Relaxed structures: ZnAlInSe4

In ZnAlInSe4, one Se atom in 20 was replaced by N, Cl or As. All runs used one cell of 35 atoms, in which the atoms and the lattice relaxed.

N substituting for Se in ZnAlInSe4 (I-4), 1 in 20, spin-polarized, relaxed in r2SCAN:
35
Lattice="-8.3379 -2.8083 5.7544 2.7261 -8.3206 5.7279 8.3002 2.788 5.6899" pbc="T T T"
In 2.757 0.026 2.842
Se -1.196 -4.077 4.333
Se -4.308 -1.555 4.324
Se 1.212 -1.481 4.288
Zn 2.76 -2.766 5.715
Al 5.508 0.031 5.687
Al 0.04 -5.561 5.77
Zn -2.734 -2.8 5.787
Se 3.983 -6.851 7.027
Se -4.183 -4.341 7.067
Se 4.03 -1.2 7.134
Se 7.027 1.23 7.084
Se -1.519 -6.749 7.16
Se 1.508 -4.277 7.2
Se -1.437 -1.231 7.217
In -0.058 -8.357 8.575
In 5.52 -2.758 8.581
In 0.132 -2.665 8.736
Se 1.473 -6.852 10.033
Se -4.017 -6.827 10.029
Se 7.004 -6.773 10.008
Se 9.583 -4.262 10.018
Se -1.574 -4.222 9.985
Se 3.873 -4.181 9.991
N 1.169 -1.719 10.39
Al 2.521 -2.656 11.318
Zn 0.158 -0.244 11.276
Al -2.836 -8.368 11.447
Zn -0.105 -5.575 11.442
Zn 5.437 -5.471 11.426
Al 2.722 -8.321 11.46
Se 1.177 -3.998 12.833
Se -1.35 -7.14 12.883
Se 4.214 -7.069 12.866
In 2.697 -5.516 14.284

N substituting for Se in ZnAlInSe4 (I-4), 1 in 20, spin-polarized, relaxed in PBE:
35
Lattice="-8.4054 -2.8321 5.8275 2.744 -8.389 5.7957 8.3606 2.8083 5.7506" pbc="T T T"
In 2.778 0.022 2.869
Se 1.208 -1.5 4.336
Se -1.199 -4.101 4.381
Se -4.352 -1.566 4.372
Al 0.042 -5.603 5.837
Zn 2.775 -2.786 5.789
Al 5.547 0.024 5.751
Zn -2.764 -2.822 5.856
Se 4.001 -6.905 7.102
Se -4.224 -4.393 7.143
Se -1.54 -6.788 7.245
Se 4.047 -1.193 7.222
Se 7.082 1.23 7.165
Se 1.526 -4.325 7.292
Se -1.457 -1.238 7.307
In -0.061 -8.421 8.678
In 5.548 -2.784 8.682
In 0.143 -2.679 8.855
Se 7.065 -6.826 10.12
Se -1.607 -4.277 10.105
Se 9.647 -4.307 10.133
Se 3.882 -4.227 10.102
Se -4.042 -6.873 10.157
Se 1.488 -6.9 10.157
N 1.174 -1.737 10.496
Al 2.505 -2.672 11.425
Zn 0.185 -0.271 11.384
Al -2.86 -8.437 11.588
Al 2.737 -8.393 11.6
Zn -0.114 -5.624 11.591
Zn 5.471 -5.515 11.555
Se 4.253 -7.136 13.017
Se 1.171 -4.025 12.995
Se -1.36 -7.214 13.052
In 2.713 -5.567 14.452

Cl substituting for Se in ZnAlInSe4 (I-4), 1 in 20, spin-polarized, relaxed in r2SCAN:
35
Lattice="-8.333 -2.7525 5.7768 2.838 -8.3249 5.8311 8.4144 2.8021 5.9176" pbc="T T T"
In 2.862 0.016 2.957
Se -1.223 -4.114 4.302
Se -4.382 -1.497 4.326
Se 1.272 -1.463 4.374
Al 0.031 -5.599 5.732
Zn -2.764 -2.783 5.719
Zn 2.82 -2.798 5.795
Al 5.619 0.021 5.877
Zn 2.72 -8.136 6.094
Se 1.516 -4.385 7.136
Se -1.562 -1.183 7.107
Se -1.456 -6.808 7.193
Se -3.914 -4.285 7.335
Se 4.096 -1.24 7.276
Se 4.197 -6.7 7.375
Se 7.087 1.251 7.383
In 0.122 -2.619 8.603
In 0.013 -8.296 8.746
In 5.608 -2.762 8.746
Se -3.917 -6.821 10.147
Se 1.599 -6.779 10.153
Se -1.404 -4.143 10.244
Se 7.216 -6.808 10.274
Se 9.745 -4.337 10.276
Se 4.061 -4.181 10.309
Cl 1.747 -1.255 10.832
Al -2.688 -8.282 11.615
Al 2.811 -8.29 11.591
Zn 0.102 -5.476 11.646
Zn 5.639 -5.549 11.694
Al 3 -2.746 11.907
Se 4.33 -7.125 13.077
Se -1.21 -7.049 13.065
Se 1.424 -4.006 13.186
In 2.956 -5.55 14.624

Cl substituting for Se in ZnAlInSe4 (I-4), 1 in 20, spin-polarized, relaxed in PBE:
35
Lattice="-8.4249 -2.7848 5.871 2.8584 -8.4246 5.9095 8.4774 2.81 5.9592" pbc="T T T"
In 2.874 0 2.978
Se -1.227 -4.14 4.377
Se -4.436 -1.512 4.386
Se 1.265 -1.493 4.424
Al 0.031 -5.651 5.815
Zn -2.796 -2.793 5.806
Zn 2.844 -2.826 5.865
Al 5.643 -0.002 5.952
Zn 2.691 -8.206 6.162
Se 1.554 -4.446 7.236
Se -1.578 -1.168 7.217
Se -1.473 -6.861 7.301
Se 4.219 -6.789 7.442
Se -3.974 -4.339 7.411
Se 4.11 -1.255 7.381
Se 7.147 1.244 7.446
In 0.043 -2.738 8.728
In 5.653 -2.815 8.847
In 0.004 -8.392 8.866
Se -3.959 -6.89 10.295
Se 1.611 -6.86 10.293
Se 7.28 -6.911 10.395
Se 9.784 -4.396 10.358
Se -1.49 -4.257 10.414
Se 4.09 -4.276 10.415
Cl 1.719 -1.371 10.86
Al 2.837 -8.391 11.74
Al -2.734 -8.386 11.77
Zn 0.077 -5.577 11.817
Zn 5.686 -5.629 11.831
Al 3.002 -2.819 12.005
Se 4.37 -7.224 13.241
Se -1.235 -7.175 13.256
Se 1.411 -4.058 13.337
In 2.956 -5.629 14.793

As substituting for Se in ZnAlInSe4 (I-4), 1 in 20, relaxed in r2SCAN:
35
Lattice="-8.3288 -2.7313 5.7271 2.8577 -8.3831 5.7541 8.3719 2.7621 5.8051" pbc="T T T"
In 2.808 -0.007 2.88
Se -1.216 -4.08 4.304
Se -4.394 -1.541 4.329
Se 1.264 -1.493 4.344
Al 0.024 -5.558 5.747
Zn -2.76 -2.794 5.747
Al -0.005 0.008 5.742
Zn 2.867 -8.286 5.755
Zn 2.828 -2.809 5.752
Al 5.612 -0.02 5.777
Se -1.445 -6.828 7.18
Se -3.988 -4.324 7.229
Se 1.518 -4.339 7.169
Se 4.117 -1.272 7.215
Se -1.485 -1.232 7.153
Se 7.095 1.227 7.21
Se 4.138 -6.787 7.262
In 0.049 -8.406 8.61
In 5.634 -2.838 8.645
In 0.138 -2.664 8.619
Se 1.598 -6.898 10.064
Se 7.217 -6.913 10.117
Se -3.929 -6.844 10.066
Se 4.104 -4.311 10.134
Se 9.634 -4.292 10.142
Se -1.438 -4.205 10.086
As 1.583 -1.21 10.201
Al -2.714 -8.345 11.506
Zn 5.665 -5.617 11.538
Zn 0.09 -5.539 11.492
Al 2.916 -2.76 11.542
Se -1.195 -7.109 12.908
Se 1.385 -4.007 12.94
Se 4.335 -7.155 12.955
In 2.87 -5.558 14.404

As substituting for Se in ZnAlInSe4 (I-4), 1 in 20, relaxed in PBE:
35
Lattice="-8.3985 -2.7506 5.7929 2.8865 -8.4529 5.8223 8.4436 2.7806 5.8737" pbc="T T T"
In 2.833 -0.011 2.919
Se -1.214 -4.107 4.351
Se -4.449 -1.571 4.377
Se 1.265 -1.515 4.395
Zn 2.895 -8.345 5.827
Al 0.027 -5.602 5.814
Zn -2.783 -2.82 5.817
Zn 2.855 -2.835 5.821
Al -0.006 0.006 5.808
Al 5.662 -0.025 5.842
Se -1.501 -1.234 7.24
Se -1.46 -6.875 7.266
Se -4.014 -4.371 7.32
Se 1.539 -4.385 7.257
Se 4.149 -1.276 7.303
Se 7.164 1.223 7.292
Se 4.171 -6.834 7.356
In 0.052 -8.482 8.707
In 5.684 -2.866 8.745
In 0.152 -2.676 8.725
Se 1.623 -6.954 10.178
Se 7.295 -6.966 10.235
Se -3.949 -6.893 10.181
Se -1.455 -4.244 10.198
Se 4.131 -4.355 10.251
Se 9.71 -4.338 10.261
As 1.622 -1.193 10.319
Al -2.737 -8.417 11.638
Zn 0.092 -5.587 11.625
Zn 5.717 -5.666 11.673
Al 2.946 -2.779 11.675
Se -1.197 -7.181 13.058
Se 4.379 -7.226 13.108
Se 1.395 -4.03 13.088
In 2.896 -5.603 14.57
